Relaxed structures: In2GeS4

Hydrostatic pressure was applied to In2GeS4. The atoms and the lattice relaxed at each pressure.

In2GeS4 (I-4m2), unstable to distortion according to a learned potential, relaxed in PBEsol (GPAW):
{"group": "I-4m2", "cell": {"a": 5.344, "c": 10.265}, "sites": [["Ge", "2a", 0, 0, 0], ["In", "2b", 0, 0, 0.5], ["In", "2d", 0, 0.5, 0.75], ["S", "4e", 0, 0, 0.2498], ["S", "4f", 0, 0.5, 0.5026]]}

In2GeS4 (I-4m2), at 2 GPa, relaxed in r2SCAN (VASP):
{"group": "I-4m2", "cell": {"a": 5.347, "c": 10.262}, "sites": [["Ge", "2a", 0, 0, 0], ["In", "2b", 0, 0, 0.5], ["In", "2d", 0, 0.5, 0.75], ["S", "4e", 0, 0, 0.2512], ["S", "4f", 0, 0.5, 0.5032]]}

In2GeS4 (I-4m2), at 2 GPa, relaxed in PBEsol (GPAW):
{"group": "I-4m2", "cell": {"a": 5.286, "c": 10.189}, "sites": [["Ge", "2a", 0, 0, 0], ["In", "2b", 0, 0, 0.5], ["In", "2d", 0, 0.5, 0.75], ["S", "4e", 0, 0, 0.2489], ["S", "4f", 0, 0.5, 0.5001]]}

In2GeS4 (I-4m2), at 4 GPa, relaxed in r2SCAN (VASP):
{"group": "I-4m2", "cell": {"a": 5.294, "c": 10.194}, "sites": [["Ge", "2a", 0, 0, 0], ["In", "2b", 0, 0, 0.5], ["In", "2d", 0, 0.5, 0.75], ["S", "4e", 0, 0, 0.2501], ["S", "4f", 0, 0.5, 0.5009]]}

In2GeS4 (I-4m2), at 4 GPa, relaxed in PBEsol (GPAW):
{"group": "I-4m2", "cell": {"a": 5.238, "c": 10.116}, "sites": [["Ge", "2a", 0, 0, 0], ["In", "2b", 0, 0, 0.5], ["In", "2d", 0, 0.5, 0.75], ["S", "4e", 0, 0, 0.2481], ["S", "4f", 0, 0.5, 0.0023]]}

In2GeS4 (I-4m2), at 8 GPa, relaxed in r2SCAN (VASP):
{"group": "I-4m2", "cell": {"a": 5.208, "c": 10.07}, "sites": [["Ge", "2a", 0, 0, 0], ["In", "2b", 0, 0, 0.5], ["In", "2d", 0, 0.5, 0.75], ["S", "4e", 0, 0, 0.2487], ["S", "4f", 0, 0.5, 0.0029]]}

In2GeS4 (I-4m2), at 8 GPa, relaxed in PBEsol (GPAW):
{"group": "I-4m2", "cell": {"a": 5.159, "c": 9.987}, "sites": [["Ge", "2a", 0, 0, 0], ["In", "2b", 0, 0, 0.5], ["In", "2d", 0, 0.5, 0.75], ["S", "4e", 0, 0, 0.247], ["S", "4f", 0, 0.5, 0.0062]]}
